Mg3Eu4Ga2Sn3 (P63/mmc)

The starting structure is that of Ba2Mg3Al (P63/mmc), with Ba replaced by Eu, the Mg on one of its sites replaced by Sn, and Al replaced by Ga.

Method
VASP relaxed the atoms and the lattice in PBE+U, with PBE PAW potentials (Mg, Ga_d, Sn_d, Eu), a 520 eV cutoff, Gaussian smearing of 0.1 eV, U = 6 eV on Eu f and 5×5×2 k-points along the computed cell's own vectors. The spins are collinear and spin–orbit coupling is left out, so no moment has an orbital part. An atom's moment is the part within a sphere round it, so the atoms' moments needn't add up to the cell's. In a test, a search of spin orders like the one below ended with antiparallel spins for three in four known antiferromagnets, and with parallel ones for seven in eight ferromagnets.

Computing times, on virtual CPUs of a shared Intel Xeon server
Method | k-points | Work | Runs | Total CPU time
PBE+U (VASP) | 5×5×2 | 1 cell of 24 atoms, relaxed | 4 | 20 h
A total includes any relaxation, mostly from another method's geometry, and further runs for band edges, spin states, other properties or references, whose cells and meshes can differ.

The PBE+U formation energy is against the pure elements, each relaxed by the same method, and has no fitted corrections. In a test on known compounds, such values lay typically 0.05 eV per atom from measured enthalpies, and over 0.18 in one case of ten. It doesn't show whether the crystal is stable against other compounds.

Structure
The crystal is hexagonal (P63/mmc). Its 24-atom cell in POSCAR format:
Mg3Eu4Ga2Sn3
1.0
6.272 0 0
-3.136 5.4317 0
0 0 19.7397
Mg Ga Sn Eu
6 4 6 8
Direct
0 0.5 0.5
0.5 0 0
0.5 0.5 0.5
0 0.5 0
0.5 0 0.5
0.5 0.5 0
0.3333 0.6667 0.6205
0.6667 0.3333 0.1205
0.3333 0.6667 0.8795
0.6667 0.3333 0.3795
0.3344 0.1672 0.25
0.1672 0.3344 0.75
0.8328 0.1672 0.25
0.6656 0.8328 0.75
0.8328 0.6656 0.25
0.1672 0.8328 0.75
0 0 0.4031
0 0 0.9031
0 0 0.0969
0 0 0.5969
0.3333 0.6667 0.3399
0.6667 0.3333 0.8399
0.3333 0.6667 0.1601
0.6667 0.3333 0.6601

Spin moments in μB, in the same order of atoms:
PBE+U: 0.01 0.01 0.01 0.01 0.01 0.01 0.00 0.00 0.00 0.00 −0.02 −0.02 −0.02 −0.02 −0.02 −0.02 6.80 6.80 6.80 6.80 6.78 6.78 6.78 6.78

Results
Property | Method and value
Net spin moment of the 24-atom cell | PBE+U gives 58.87 μB
Formation energy | PBE+U gives −0.340 eV/atom
Volume | PBE+U gives 28.02 Å³ per atom

In PBE+U the state given has parallel spins, and no gap or one of under 0.1 eV. Its spins started with sizes of 7 μB on Eu. The crystal was first relaxed from a start with parallel spins, and two other patterns of signs were then tried at that geometry. The first state is the one given. The nearest other had antiparallel spins that cancel, and lay 13 meV per atom of Eu above it. An order that wasn't tried may lie lower. The relaxation kept the symmetry of the atoms and their starting spins. Any distortions of under 0.02 Å were then averaged out.